Relaxed structures: Ti2VMoSi8

Shear strain was applied to Ti2VMoSi8 between [100] and [001]. The strain is the decrease of the right angle between them, in hundredths of a radian. Indices refer to the conventional cell of the ordered crystal (C222). Only the atoms relaxed in the strained cells.

Ti2VMoSi8 (C222), relaxed in PBE (GPAW):
{"group": "C222", "cell": {"a": 8.202, "b": 8.533, "c": 4.695}, "sites": [["Mo", "2d", 0, 0, 0.5], ["Si", "4e", 0.1643, 0, 0], ["Si", "4f", 0.1578, 0.5, 0.5], ["Si", "8l", 0.0932, 0.252, 0.7547], ["Ti", "4k", 0.25, 0.25, 0.2519], ["V", "2b", 0, 0.5, 0]]}

Ti2VMoSi8 (C222), relaxed in LDA (SIESTA):
{"group": "C222", "cell": {"a": 8.043, "b": 8.424, "c": 4.625}, "sites": [["Mo", "2d", 0, 0, 0.5], ["Si", "4e", 0.1664, 0, 0], ["Si", "4f", 0.1582, 0.5, 0.5], ["Si", "8l", 0.0922, 0.2524, 0.7555], ["Ti", "4k", 0.25, 0.25, 0.2523], ["V", "2b", 0, 0.5, 0]]}

Ti2VMoSi8 (C222), +2.25% shear strain between [100] and [001], relaxed in PBE (GPAW):
{"group": "C2", "cell": {"a": 8.202, "b": 8.534, "c": 4.696, "beta": 91.29}, "sites": [["Mo", "2a", 0, 0.9986, 0], ["Si", "4c", 0.0931, 0.2522, 0.2533], ["Si", "4c", 0.0933, 0.7482, 0.7439], ["Si", "4c", 0.1578, 0.5, 0.9992], ["Si", "4c", 0.1643, 0, 0.5003], ["Ti", "4c", 0.2499, 0.2509, 0.7519], ["V", "2b", 0, 0.4986, 0.5]]}

Ti2VMoSi8 (C222), +2.25% shear strain between [100] and [001], relaxed in LDA (SIESTA):
{"group": "C2", "cell": {"a": 8.043, "b": 8.423, "c": 4.626, "beta": 91.29}, "sites": [["Mo", "2a", 0, 0.9987, 0], ["Si", "4c", 0.0921, 0.2526, 0.2542], ["Si", "4c", 0.0924, 0.7478, 0.7431], ["Si", "4c", 0.1582, 0.5, 0.9992], ["Si", "4c", 0.1664, 0, 0.5003], ["Ti", "4c", 0.25, 0.2508, 0.7523], ["V", "2b", 0, 0.4987, 0.5]]}

Ti2VMoSi8 (C222), +4.5% shear strain between [100] and [001], relaxed in PBE (GPAW):
{"group": "C2", "cell": {"a": 8.204, "b": 8.534, "c": 4.697, "beta": 92.58}, "sites": [["Mo", "2a", 0, 0.9972, 0], ["Si", "4c", 0.0932, 0.2524, 0.2519], ["Si", "4c", 0.0936, 0.7483, 0.7426], ["Si", "4c", 0.1578, 0.5001, 0.9984], ["Si", "4c", 0.1642, 0, 0.5007], ["Ti", "4c", 0.2499, 0.2519, 0.7518], ["V", "2b", 0, 0.4973, 0.5]]}

Ti2VMoSi8 (C222), +4.5% shear strain between [100] and [001], relaxed in LDA (SIESTA):
{"group": "C2", "cell": {"a": 8.045, "b": 8.423, "c": 4.627, "beta": 92.58}, "sites": [["Mo", "2a", 0, 0.9974, 0], ["Si", "4c", 0.092, 0.2529, 0.2527], ["Si", "4c", 0.0927, 0.748, 0.7418], ["Si", "4c", 0.1582, 0.5, 0.9984], ["Si", "4c", 0.1664, 0, 0.5007], ["Ti", "4c", 0.2499, 0.2517, 0.7523], ["V", "2b", 0, 0.4974, 0.5]]}

Ti2VMoSi8 (C222), +6.75% shear strain between [100] and [001], relaxed in PBE (GPAW):
{"group": "C2", "cell": {"a": 8.207, "b": 8.534, "c": 4.698, "beta": 93.87}, "sites": [["Mo", "2a", 0, 0.9957, 0], ["Si", "4c", 0.0933, 0.2526, 0.2504], ["Si", "4c", 0.0939, 0.7485, 0.7412], ["Si", "4c", 0.1577, 0.5002, 0.9978], ["Si", "4c", 0.1642, 0.0001, 0.5012], ["Ti", "4c", 0.2498, 0.2529, 0.7518], ["V", "2b", 0, 0.4958, 0.5]]}

Ti2VMoSi8 (C222), +6.75% shear strain between [100] and [001], relaxed in LDA (SIESTA):
{"group": "C2", "cell": {"a": 8.048, "b": 8.423, "c": 4.628, "beta": 93.87}, "sites": [["Mo", "2a", 0, 0.996, 0], ["Si", "4c", 0.0921, 0.2531, 0.2512], ["Si", "4c", 0.0931, 0.7482, 0.7405], ["Si", "4c", 0.1581, 0.5, 0.9978], ["Si", "4c", 0.1664, 0, 0.5011], ["Ti", "4c", 0.2498, 0.2527, 0.7523], ["V", "2b", 0, 0.4961, 0.5]]}
